Ti6Co7Ga16 (Fm-3m)

The starting structure is Materials Project mp-1194136.

Method
VASP relaxed the atoms and the lattice in PBE, with PBE PAW potentials (Ti_pv, Co, Ga_d), a 520 eV cutoff, Gaussian smearing of 0.1 eV and 4×4×4 k-points along the computed cell's own vectors. The spins are collinear and spin–orbit coupling is left out, so no moment has an orbital part. An atom's moment is the part within a sphere round it, so the atoms' moments needn't add up to the cell's.

Computing times, on virtual CPUs of a shared server
Method | k-points | Work | Runs | Total CPU time
PBE (VASP) | 4×4×4 | 1 cell of 29 atoms, relaxed | 4 | 6 h
A total includes any relaxation, mostly from another method's geometry, and further runs for band edges, spin states, other properties or references, whose cells and meshes can differ.

The PBE formation energy is against the pure elements, each relaxed by the same method, and has no fitted corrections. In a test on known compounds, such values lay typically 0.05 eV per atom from measured enthalpies, and over 0.18 in one case of ten. It doesn't show whether the crystal is stable against other compounds.

Results
Net spin moment of the 29-atom cell: PBE gives 0.00 μB
Formation energy: PBE gives −0.367 eV/atom
Volume: PBE gives 14.22 Å³ per atom

In PBE the state given has no atom with a moment of 0.1 μB or more, and no gap or one of under 0.1 eV. Its spins started with sizes of 2.5 μB on Co. The crystal was first relaxed from a start with parallel spins, and two other patterns of signs were then tried at that geometry. Both ended with much the same moments as the first. An order that wasn't tried may lie lower. The relaxation kept the symmetry of the atoms and their starting spins. Any distortions of under 0.02 Å were then averaged out.

Structure
The crystal is cubic (Fm-3m). Its 29-atom cell in extended XYZ format, in Å:
29
Lattice="0 5.9083 5.9083 5.9083 0 5.9083 5.9083 5.9083 0" pbc="T T T"
Ti 5.908 5.908 8.219
Ti 5.908 3.597 5.908
Ti 3.597 5.908 5.908
Ti 5.908 5.908 3.597
Ti 5.908 8.219 5.908
Ti 8.219 5.908 5.908
Co 0 0 0
Co 2.954 2.954 0
Co 2.954 5.908 2.954
Co 5.908 2.954 2.954
Co 2.954 2.954 5.908
Co 2.954 0 2.954
Co 0 2.954 2.954
Ga 7.342 7.342 10.383
Ga 7.342 10.383 7.342
Ga 10.383 7.342 7.342
Ga 10.383 10.383 10.383
Ga 4.474 4.474 1.434
Ga 4.474 1.434 4.474
Ga 1.434 4.474 4.474
Ga 1.434 1.434 1.434
Ga 4.093 4.093 7.723
Ga 4.093 7.723 4.093
Ga 7.723 4.093 4.093
Ga 7.723 7.723 7.723
Ga 7.723 7.723 4.093
Ga 7.723 4.093 7.723
Ga 4.093 7.723 7.723
Ga 4.093 4.093 4.093

Spin moments in μB, in the same order of atoms:
PBE: 0.00 0.00 0.00 0.00 0.00 0.00 0.00 0.00 0.00 0.00 0.00 0.00 0.00 0.00 0.00 0.00 0.00 0.00 0.00 0.00 0.00 0.00 0.00 0.00 0.00 0.00 0.00 0.00 0.00